Relaxed structures: MnSn2

In MnSn2, every Sn atom was replaced by Al, Sb or Pb. Each began in the structure of MnSn2, and the atoms and the lattice relaxed within its symmetry.

MnSn2 (I4/mcm), spin-polarized, relaxed in r2SCAN (our DFT code):
{"group": "I4/mcm", "cell": {"a": 6.794, "c": 5.599}, "sites": [["Mn", "4a", 0, 0, 0.25], ["Sn", "8h", 0.1642, 0.3358, 0]]}

MnSn2 (I4/mcm), spin-polarized, relaxed in N12 (VASP):
{"group": "I4/mcm", "cell": {"a": 6.473, "c": 5.293}, "sites": [["Mn", "4a", 0, 0, 0.25], ["Sn", "8h", 0.1647, 0.3353, 0]]}

MnSn2 (I4/mcm), spin-polarized, relaxed in rev-vdW-DF2 (VASP):
{"group": "I4/mcm", "cell": {"a": 6.557, "c": 5.373}, "sites": [["Mn", "4a", 0, 0, 0.25], ["Sn", "8h", 0.1642, 0.3358, 0]]}

MnSn2 (I4/mcm), spin-polarized, relaxed in LDA (CP2K):
{"group": "I4/mcm", "cell": {"a": 6.461, "c": 5.269}, "sites": [["Mn", "4a", 0, 0, 0.25], ["Sn", "8h", 0.1635, 0.3365, 0.5]]}

MnSb2 (I4/mcm), spin-polarized, relaxed in rev-vdW-DF2 (VASP):
{"group": "I4/mcm", "cell": {"a": 6.638, "c": 5.597}, "sites": [["Mn", "4a", 0, 0, 0.25], ["Sb", "8h", 0.1594, 0.3406, 0]]}

MnPb2 (I4/mcm), spin-polarized, not the ground state, relaxed in N12 (VASP):
{"group": "I4/mcm", "cell": {"a": 6.902, "c": 5.564}, "sites": [["Mn", "4a", 0, 0, 0.25], ["Pb", "8h", 0.1673, 0.3327, 0.5]]}

MnPb2 (I4/mcm), spin-polarized, not the ground state, relaxed in rev-vdW-DF2 (VASP):
{"group": "I4/mcm", "cell": {"a": 7.025, "c": 5.622}, "sites": [["Mn", "4a", 0, 0, 0.25], ["Pb", "8h", 0.1657, 0.3343, 0.5]]}

MnPb2 (I4/mcm), spin-polarized, not the ground state, relaxed in HSE06 (our DFT code):
{"group": "I4/mcm", "cell": {"a": 7.227, "c": 5.951}, "sites": [["Mn", "4a", 0, 0, 0.25], ["Pb", "8h", 0.1656, 0.3344, 0]]}

MnPb2 (I4/mcm), spin-polarized, not the ground state, relaxed in LDA (CP2K):
{"group": "I4/mcm", "cell": {"a": 6.861, "c": 5.498}, "sites": [["Mn", "4a", 0, 0, 0.25], ["Pb", "8h", 0.1648, 0.3352, 0.5]]}

MnPb2 (I4/mcm), held on the lattice of MnSn2, spin-polarized, relaxed in r2SCAN (our DFT code):
{"group": "I4/mcm", "cell": {"a": 6.795, "c": 5.599}, "sites": [["Mn", "4a", 0, 0, 0.25], ["Pb", "8h", 0.1643, 0.3357, 0]]}

MnPb2 (I4/mcm), held on the lattice of MnSn2, spin-polarized, relaxed in rev-vdW-DF2 (VASP):
{"group": "I4/mcm", "cell": {"a": 6.557, "c": 5.372}, "sites": [["Mn", "4a", 0, 0, 0.25], ["Pb", "8h", 0.1644, 0.3356, 0]]}

MnPb2 (I4/mcm), held on the lattice of MnSn2, spin-polarized, relaxed in HSE06 (our DFT code):
{"group": "I4/mcm", "cell": {"a": 6.909, "c": 5.701}, "sites": [["Mn", "4a", 0, 0, 0.25], ["Pb", "8h", 0.1629, 0.3371, 0]]}
